ZnGa2GeO6 (I4/m)

The starting structure is that of LaAlO3 (I4/mcm), with La replaced by Ga and Al replaced by equal parts of Zn and Ge in one ordered arrangement.

How was it computed?
PBEsol: plane-wave DFT (VASP), gave the structure
HSE06@PBE: hybrid DFT (GPAW), at the PBEsol geometry
MACE-MPA-0: machine-learned potential, relaxed for itself

Computing times, on virtual CPUs of a shared server
Method | k-points | One run
PBEsol (VASP) | 6×6×6 | not given
r2SCAN+rVV10 (VASP) | 6×6×6 | not given
HSE06@PBE (GPAW) | 4×4×4 | 2.8 min on 4 CPUs
MACE-MPA-0 | n/a | under 1 s on 1 CPU
One run is the wall time to compute the 10-atom cell from scratch, at fixed geometry with those k-points, plus any analysis of its bands, orbitals and charges, which differs between methods.

A machine-learned potential finds that this structure, once disturbed, distorts and gains at least 449 meV per atom. The HSE06@PBE k-mesh misses a band edge, which was reached by a step of 0.32 eV along the PBEsol bands. A review of the runs doubts the band gap from HSE06@PBE (GPAW), as the step to a band edge, which was taken from another method's bands, may not hold here.

Where are the atoms?
data_ZnGa2GeO6
_symmetry_space_group_name_H-M 'I4/m'
_symmetry_Int_Tables_number 87
_cell_length_a 5.659
_cell_length_b 5.659
_cell_length_c 6.782
_cell_angle_alpha 90
_cell_angle_beta 90
_cell_angle_gamma 90
loop_
_atom_site_label
_atom_site_fract_x
_atom_site_fract_y
_atom_site_fract_z
O1 0.1212 0.3262 0
O2 0 0 0.2489
Zn1 0 0 0.5
Ga1 0 0.5 0.25
Ge1 0 0 0

What is known of its stability?
At 0 K, MACE-MPA-0 finds it unstable, with imaginary vibration at the zone centre (down to 325i cm⁻¹).

What does the calculation predict?
Band gap (eV): PBEsol gives 0.38, HSE06@PBE gives 0.02
Formation energy (eV/atom): PBEsol gives −1.280, MACE-MPA-0 gives −1.327
Volume per atom (Å³): PBEsol gives 10.86, MACE-MPA-0 gives 11.28
Harmonic-mean electron mass (m_e): PBEsol gives 0.986

In PBEsol the gap is indirect; the valence edge is mainly O p. In Quantum ESPRESSO, PBEsol gives a harmonic-mean electron mass of 0.898 m_e. r2SCAN+rVV10 in the program VASP disagrees on the harmonic-mean electron mass, giving 0.405 m_e.